Relaxed structures: SrGaTaO5

A uniaxial stress strained SrGaTaO5 along [010]. Positive strain is tensile. Indices refer to the conventional cell of the ordered crystal (C2/c). The atoms and the rest of the lattice relaxed, so that the only stress is the imposed one.

SrGaTaO5 (C2/c), -1.5% uniaxial strain along [010], relaxed in HSE06 (VASP):
{"group": "C2/c", "cell": {"a": 7.001, "b": 9.105, "c": 7.541, "beta": 114.57}, "sites": [["Ga", "4e", 0, 0.3137, 0.25], ["O", "4e", 0, 0.0588, 0.75], ["O", "8f", 0.0937, 0.2034, 0.0976], ["O", "8f", 0.2031, 0.4409, 0.4086], ["Sr", "4e", 0, 0.3289, 0.75], ["Ta", "4a", 0, 0, 0]]}

SrGaTaO5 (C2/c), -1.5% uniaxial strain along [010], relaxed in PBEsol (VASP):
{"group": "C2/c", "cell": {"a": 6.956, "b": 9.085, "c": 7.528, "beta": 114.25}, "sites": [["Ga", "4e", 0, 0.3133, 0.25], ["O", "4e", 0, 0.0601, 0.75], ["O", "8f", 0.0972, 0.2039, 0.0979], ["O", "8f", 0.2016, 0.4407, 0.4126], ["Sr", "4e", 0, 0.3297, 0.75], ["Ta", "4a", 0, 0, 0]]}

SrGaTaO5 (C2/c), -1.5% uniaxial strain along [010], relaxed in r2SCAN (VASP):
{"group": "C2/c", "cell": {"a": 6.962, "b": 9.123, "c": 7.53, "beta": 114.05}, "sites": [["Ga", "4e", 0, 0.3132, 0.25], ["O", "4e", 0, 0.0601, 0.75], ["O", "8f", 0.097, 0.2029, 0.0984], ["O", "8f", 0.2018, 0.4396, 0.4132], ["Sr", "4e", 0, 0.3303, 0.75], ["Ta", "4a", 0, 0, 0]]}

SrGaTaO5 (C2/c), -0.75% uniaxial strain along [010], relaxed in HSE06 (VASP):
{"group": "C2/c", "cell": {"a": 6.981, "b": 9.174, "c": 7.524, "beta": 114.53}, "sites": [["Ga", "4e", 0, 0.3138, 0.25], ["O", "4e", 0, 0.0596, 0.75], ["O", "8f", 0.0935, 0.2023, 0.0983], ["O", "8f", 0.2024, 0.4411, 0.4087], ["Sr", "4e", 0, 0.3288, 0.75], ["Ta", "4a", 0, 0, 0]]}

SrGaTaO5 (C2/c), -0.75% uniaxial strain along [010], relaxed in PBEsol (VASP):
{"group": "C2/c", "cell": {"a": 6.937, "b": 9.154, "c": 7.511, "beta": 114.21}, "sites": [["Ga", "4e", 0, 0.3135, 0.25], ["O", "4e", 0, 0.061, 0.75], ["O", "8f", 0.0968, 0.2027, 0.0985], ["O", "8f", 0.2008, 0.4411, 0.4127], ["Sr", "4e", 0, 0.3296, 0.75], ["Ta", "4a", 0, 0, 0]]}

SrGaTaO5 (C2/c), -0.75% uniaxial strain along [010], relaxed in r2SCAN (VASP):
{"group": "C2/c", "cell": {"a": 6.944, "b": 9.193, "c": 7.512, "beta": 114.01}, "sites": [["Ga", "4e", 0, 0.3132, 0.25], ["O", "4e", 0, 0.061, 0.75], ["O", "8f", 0.0967, 0.2018, 0.099], ["O", "8f", 0.2011, 0.4399, 0.4132], ["Sr", "4e", 0, 0.3303, 0.75], ["Ta", "4a", 0, 0, 0]]}

SrGaTaO5 (C2/c), +0.75% uniaxial strain along [010], relaxed in HSE06 (VASP):
{"group": "C2/c", "cell": {"a": 6.945, "b": 9.313, "c": 7.492, "beta": 114.49}, "sites": [["Ga", "4e", 0, 0.3138, 0.25], ["O", "4e", 0, 0.0611, 0.75], ["O", "8f", 0.0932, 0.2001, 0.0996], ["O", "8f", 0.2011, 0.4414, 0.4088], ["Sr", "4e", 0, 0.3288, 0.75], ["Ta", "4a", 0, 0, 0]]}

SrGaTaO5 (C2/c), +0.75% uniaxial strain along [010], relaxed in PBEsol (VASP):
{"group": "C2/c", "cell": {"a": 6.898, "b": 9.292, "c": 7.477, "beta": 114.13}, "sites": [["Ga", "4e", 0, 0.3138, 0.25], ["O", "4e", 0, 0.0626, 0.75], ["O", "8f", 0.096, 0.2006, 0.0996], ["O", "8f", 0.1993, 0.4416, 0.4128], ["Sr", "4e", 0, 0.3294, 0.75], ["Ta", "4a", 0, 0, 0]]}

SrGaTaO5 (C2/c), +0.75% uniaxial strain along [010], relaxed in r2SCAN (VASP):
{"group": "C2/c", "cell": {"a": 6.907, "b": 9.332, "c": 7.479, "beta": 113.94}, "sites": [["Ga", "4e", 0, 0.3135, 0.25], ["O", "4e", 0, 0.0625, 0.75], ["O", "8f", 0.0959, 0.1997, 0.1001], ["O", "8f", 0.1997, 0.4404, 0.4132], ["Sr", "4e", 0, 0.3301, 0.75], ["Ta", "4a", 0, 0, 0]]}

SrGaTaO5 (C2/c), +1.5% uniaxial strain along [010], relaxed in HSE06 (VASP):
{"group": "C2/c", "cell": {"a": 6.927, "b": 9.382, "c": 7.476, "beta": 114.46}, "sites": [["Ga", "4e", 0, 0.3137, 0.25], ["O", "4e", 0, 0.0617, 0.75], ["O", "8f", 0.0931, 0.1991, 0.1002], ["O", "8f", 0.2005, 0.4414, 0.4088], ["Sr", "4e", 0, 0.3288, 0.75], ["Ta", "4a", 0, 0, 0]]}

SrGaTaO5 (C2/c), +1.5% uniaxial strain along [010], relaxed in PBEsol (VASP):
{"group": "C2/c", "cell": {"a": 6.88, "b": 9.361, "c": 7.461, "beta": 114.1}, "sites": [["Ga", "4e", 0, 0.3139, 0.25], ["O", "4e", 0, 0.0633, 0.75], ["O", "8f", 0.0957, 0.1996, 0.1002], ["O", "8f", 0.1986, 0.4417, 0.4128], ["Sr", "4e", 0, 0.3294, 0.75], ["Ta", "4a", 0, 0, 0]]}

SrGaTaO5 (C2/c), +1.5% uniaxial strain along [010], relaxed in r2SCAN (VASP):
{"group": "C2/c", "cell": {"a": 6.888, "b": 9.401, "c": 7.463, "beta": 113.91}, "sites": [["Ga", "4e", 0, 0.3136, 0.25], ["O", "4e", 0, 0.0632, 0.75], ["O", "8f", 0.0956, 0.1987, 0.1007], ["O", "8f", 0.199, 0.4406, 0.4132], ["Sr", "4e", 0, 0.3301, 0.75], ["Ta", "4a", 0, 0, 0]]}

SrGaTaO5 (C2/c), +1.5% uniaxial strain along [010], other dimensions held, relaxed in HSE06 (VASP):
{"group": "C2/c", "cell": {"a": 6.962, "b": 9.382, "c": 7.507, "beta": 114.51}, "sites": [["Ga", "4e", 0, 0.314, 0.25], ["O", "4e", 0, 0.0606, 0.75], ["O", "8f", 0.0918, 0.1995, 0.0994], ["O", "8f", 0.2012, 0.4418, 0.4069], ["Sr", "4e", 0, 0.3282, 0.75], ["Ta", "4a", 0, 0, 0]]}

SrGaTaO5 (C2/c), +1.5% uniaxial strain along [010], other dimensions held, relaxed in PBEsol (VASP):
{"group": "C2/c", "cell": {"a": 6.917, "b": 9.361, "c": 7.493, "beta": 114.16}, "sites": [["Ga", "4e", 0, 0.314, 0.25], ["O", "4e", 0, 0.0621, 0.75], ["O", "8f", 0.0945, 0.2, 0.0995], ["O", "8f", 0.1995, 0.442, 0.4107], ["Sr", "4e", 0, 0.3287, 0.75], ["Ta", "4a", 0, 0, 0]]}

SrGaTaO5 (C2/c), +1.5% uniaxial strain along [010], other dimensions held, relaxed in r2SCAN (VASP):
{"group": "C2/c", "cell": {"a": 6.925, "b": 9.401, "c": 7.496, "beta": 113.98}, "sites": [["Ga", "4e", 0, 0.3137, 0.25], ["O", "4e", 0, 0.062, 0.75], ["O", "8f", 0.0944, 0.1991, 0.1], ["O", "8f", 0.1998, 0.4409, 0.4112], ["Sr", "4e", 0, 0.3294, 0.75], ["Ta", "4a", 0, 0, 0]]}
